Monoclinic Co2Pd8Ga from first principles

Co2Pd8Ga was derived from Fe2Pd8Ga (C2/m) by replacing Fe by Co.

We optimised the atoms and lattice with plane-wave PBEsol in VASP, keeping the symmetry. We then ran r2SCAN (GPAW) on the result. For comparison we relaxed it with the machine-learned potential PET-OMat-S.

Computing times, on virtual CPUs of a shared Intel Xeon server
Method | k-points | One run
PBEsol (VASP) | 8×8×5 | not given
r2SCAN (GPAW) | 8×8×5 | 66 min on 8 CPUs
PET-OMat-S | n/a | under 1 s on 1 CPU
PBEsol+DMFT (w2dynamics) | 10×6×10 | not given
One run is the wall time to compute the 11-atom cell from scratch, at fixed geometry with those k-points, plus any analysis of its bands, orbitals and charges, which differs between methods. DMFT's k-points and times are for primitive cells, which can have fewer atoms, and one run covers its bands and all the iterations of its loop.

The density of states is a broadened average over interpolated bands, and can be 20% or more from the value at the Fermi level itself. Bulk Co2Pd8Ga was computed with parallel spins. At its relaxed geometry under PBEsol, one antiparallel start ends about 215 meV per magnetic atom higher, and no other order was tried.

Property | PBEsol | PET-OMat-S | r2SCAN
Formation energy (eV/atom) | −0.141 | −0.148 | n/a
Spin moment per atom (μB) | 0.51 | n/a | 0.52
Volume per atom (Å³) | 13.85 | 14.53 | n/a
Bulk modulus (GPa) | n/a | 149 | n/a
Density of states within 0.4 eV of E_F (states/eV per atom) | 1.04 | n/a | 0.72

It has no band gap in PBEsol, and the states at the Fermi level are mainly Pd d and Co d. Dynamical mean-field theory (PBEsol+DMFT in w2dynamics; U = 7.3 eV and J = 0.88 eV on Co d; U = 5.1 eV and J = 0.7 eV on Pd d) describes the paramagnet at 600 K. Such results depend on U and J. The paramagnet is a bad metal, in which d electrons of Co scatter too strongly to form quasiparticles, so it has no mass enhancement. It has unscreened d moments of up to 1.9 μB.

At 0 K, PET-OMat-S finds no imaginary vibration in a supercell of 22 atoms.

data_Co2Pd8Ga
_symmetry_space_group_name_H-M 'C2/m'
_symmetry_Int_Tables_number 12
_cell_length_a 13.705
_cell_length_b 3.85
_cell_length_c 5.962
_cell_angle_alpha 90
_cell_angle_beta 104.4
_cell_angle_gamma 90
loop_
_atom_site_label
_atom_site_fract_x
_atom_site_fract_y
_atom_site_fract_z
Co1 0.272 0 0.3699
Ga1 0 0 0
Pd1 0.0967 0 0.4608
Pd2 0.8183 0 0.0824
Pd3 0.6434 0 0.198
Pd4 0.4547 0 0.2647